Computed properties of Ru4PdNi3Si4 (Pm)

The starting structure is that of Ni2Si (Pnma), with 1/2 of the Ni replaced by Ru and 1/8 of the Ni replaced by Pd in one ordered arrangement.

Method
The geometry is from r2SCAN (VASP, 450 eV cutoff) under symmetry constraints. Single-point runs followed with LDA (GPAW). Values from PBEsol (VASP) and the machine-learned potential PET-OMat-S follow a separate relaxation.

Computing times, on virtual CPUs of a shared Intel Xeon server
Method | k-points | One run
r2SCAN (VASP) | 6×8×4 | not given
r2SCAN (GPAW) | 6×8×4 | 7.9 min on 8 CPUs
PBEsol (VASP) | 6×8×4 | not given
LDA (GPAW) | 6×8×4 | 2.7 min on 8 CPUs
LAK (VASP) | 6×8×4 | not given
PET-OMat-S | n/a | under 1 s on 1 CPU
One run is the wall time to compute the 12-atom cell from scratch, at fixed geometry with those k-points, plus any analysis of its bands, orbitals and charges, which differs between methods.

The properties listed below are for a state with no moment on Ni. The density of states is a broadened average over interpolated bands, and can be 20% or more from the value at the Fermi level itself. The k-mesh alone can make changes of about 3% in the density of states, so its trend here is hardly resolved.

Structure
The crystal is monoclinic (Pm). Its primitive cell in extended XYZ format, in Å:
12
Lattice="0 5.2339 0.0141 3.9317 0 0 0 -0.5744 -7.2244" pbc="T T T"
Si 0 1.069 -2.822
Si 1.966 3.506 -4.416
Si 0 4.329 -0.59
Si 1.966 0.551 -6.584
Ni 1.966 2.484 -2.252
Ni 1.966 0.049 -1.586
Ni 1.966 0.528 -4.044
Ru 0 4.698 -5.594
Ru 0 1.809 -0.622
Ru 1.966 2.976 -6.776
Ru 0 3.923 -2.956
Pd 0 2.035 -5.019

Stability
At 0 K, PET-OMat-S finds no imaginary vibration in a supercell of 48 atoms.

Properties
Formation energy (eV/atom): r2SCAN gives −0.446, PBEsol gives −0.500, PET-OMat-S gives −0.444
Volume per atom (Å³): r2SCAN gives 12.39, PBEsol gives 12.23, PET-OMat-S gives 12.63
Bulk modulus (GPa): PET-OMat-S gives 211
Density of states within 0.4 eV of E_F (states/eV per atom): r2SCAN gives 0.67, PBEsol gives 0.72, LDA gives 0.74

It has no band gap in r2SCAN, and the states at the Fermi level are mainly Ru d and Ni d.